Crystal record: TiWO5 (Pmc21)

The starting structure is that of Ta2O5 (Pbam), with Ta replaced by equal parts of Ti and W in one ordered arrangement.

How was it computed?
Structure relaxed by rev-vdW-DF2 in the program VASP. Also run on that structure: the hybrid HSE03 (VASP), local-orbital PBE+U (SIESTA; U = 2.5 eV on Ti 3d) and r2SCAN+rVV10 (VASP).

Computing times, on virtual CPUs of a shared server
Method | k-points | One run
rev-vdW-DF2 (VASP) | 7×2×4 | not given
PBE+U (SIESTA) | 7×2×4 | 63 s on 4 CPUs
r2SCAN+rVV10 (VASP) | 7×2×4 | not given
HSE03 (VASP) | 4×1×3 | not given
One run is the wall time to compute the 14-atom cell from scratch, at fixed geometry with those k-points, plus any analysis of its bands, orbitals and charges, which differs between methods.

A machine-learned potential finds that this structure, once disturbed, distorts and gains at least 44 meV per atom. Spin-orbit coupling is left out of the properties listed below, though the crystal holds W.

Where are the atoms?
The crystal is orthorhombic (Pmc21). Its primitive cell in fractional coordinates:
a, b, c = 3.39, 11.644, 5.347 Å; α, β, γ = 90°, 90°, 90°
O 0 0.1438 0.8315
O 0 0.3431 0.1744
O 0 0.8562 0.3315
O 0 0.6569 0.6744
O 0.5 0.9536 0.9184
O 0.5 0.485 0.9586
O 0.5 0.0464 0.4184
O 0.5 0.515 0.4586
O 0.5 0.2879 0.5634
O 0.5 0.7121 0.0634
Ti 0.5 0.0898 0.7451
Ti 0.5 0.9102 0.2451
W 0.5 0.3796 0.3086
W 0.5 0.6204 0.8086

Ti has 4 O at 1.82 to 1.87 Å; W has 5 O at 1.73 to 2.24 Å.

What does the calculation predict?
Property | Method and value
Band gap (eV) | rev-vdW-DF2 gives 1.22, HSE03 gives 2.11, PBE+U gives 1.15, r2SCAN+rVV10 gives 1.51
Formation energy (eV/atom) | rev-vdW-DF2 gives −2.493
Volume per atom (Å³) | rev-vdW-DF2 gives 15.08
Harmonic-mean electron mass (m_e) | PBE+U gives 1.044

In rev-vdW-DF2 the gap is indirect; the valence edge is mainly O p; the conduction edge is mainly W d.